Computed properties of SrMg2Li6 (Immm)

This crystal was built from SrMg2Zn6 (Immm) by replacing Zn by Li.

We optimised the atoms and lattice with plane-wave r2SCAN, keeping the symmetry. For comparison we relaxed it with the hybrid HSE06, PBEsol and the machine-learned potential MACE-MPA-0.

Computing times, on virtual CPUs of a shared AMD EPYC server
Method | k-points | One run
r2SCAN | 8×8×8 | 74 s on 1 CPU
PBEsol | 8×8×8 | 43 s on 1 CPU
HSE03 | 8×8×8 | 46 s on 12 CPUs
HSE06 | 8×8×8 | 38 s on 12 CPUs
MACE-MPA-0 | n/a | under 1 s on 1 CPU
One run is the wall time to compute the 9-atom cell from scratch, at fixed geometry with those k-points, plus any analysis of its bands, orbitals and charges, which differs between methods.

The cell's proportions changed by 43% as it relaxed. A machine-learned potential finds that this structure, once disturbed, distorts and gains at least 54 meV per atom. HSE06 tends to make a metal's bands too wide and its moments too large, so a GGA is often nearer to measurement. The density of states is a broadened average over interpolated bands, and can be 20% or more from the value at the Fermi level itself.

data_SrMg2Li6
_symmetry_space_group_name_H-M 'Immm'
_symmetry_Int_Tables_number 71
_cell_length_a 5.232
_cell_length_b 6.603
_cell_length_c 13.541
_cell_angle_alpha 90
_cell_angle_beta 90
_cell_angle_gamma 90
loop_
_atom_site_label
_atom_site_fract_x
_atom_site_fract_y
_atom_site_fract_z
Mg1 0 0.5 0.1115
Li1 0 0.1836 0.5
Li2 0 0.2336 0.2973
Sr1 0 0 0

Property | r2SCAN | HSE06 | PBEsol | MACE-MPA-0
Formation energy (eV/atom) | 0.060 | 0.054 | 0.056 | 0.059
Volume per atom (Å³) | 25.99 | 25.93 | 24.94 | 25.56
Density of states at E_F (states/eV per atom) | 0.57 | 0.50 | 0.62 | n/a

It has no band gap in r2SCAN, and the states at the Fermi level are mainly Li s and Li p. It has none in HSE03 or HSE06 either.

At 0 K, MACE-MPA-0 finds it unstable, with imaginary vibration at the zone centre (down to 131i cm⁻¹). In r2SCAN it is unstable against its elements.